Relaxed structures: HgSb2Se2Cl2

In HgSb2Se2Cl2, every Se atom was replaced by S or Te. Each began in the structure of HgSb2Se2Cl2, and the atoms and the lattice relaxed within its symmetry.

HgSb2Te2Cl2 (C2/m), relaxed in PBEsol:
{"group": "C2/m", "cell": {"a": 14.385, "b": 4.085, "c": 7.207, "beta": 106.12}, "sites": [["Cl", "4i", 0.0903, 0.5, 0.7129], ["Hg", "2a", 0, 0, 0], ["Sb", "4i", 0.1197, 0, 0.456], ["Te", "4i", 0.1987, 0.5, 0.2478]]}

HgSb2S2Cl2 (C2/m), held on the lattice of HgSb2Se2Cl2, relaxed in r2SCAN:
{"group": "C2/m", "cell": {"a": 14.834, "b": 3.97, "c": 7.35, "beta": 107.16}, "sites": [["Cl", "4i", 0.1047, 0.5, 0.7096], ["Hg", "2a", 0, 0, 0], ["S", "4i", 0.2019, 0.5, 0.2969], ["Sb", "4i", 0.1374, 0, 0.471]]}

HgSb2S2Cl2 (C2/m), held on the lattice of HgSb2Se2Cl2, relaxed in PBEsol:
{"group": "C2/m", "cell": {"a": 14.105, "b": 3.923, "c": 7.272, "beta": 108.16}, "sites": [["Cl", "4i", 0.1014, 0.5, 0.7145], ["Hg", "2a", 0, 0, 0], ["S", "4i", 0.1982, 0.5, 0.2923], ["Sb", "4i", 0.1304, 0, 0.4649]]}
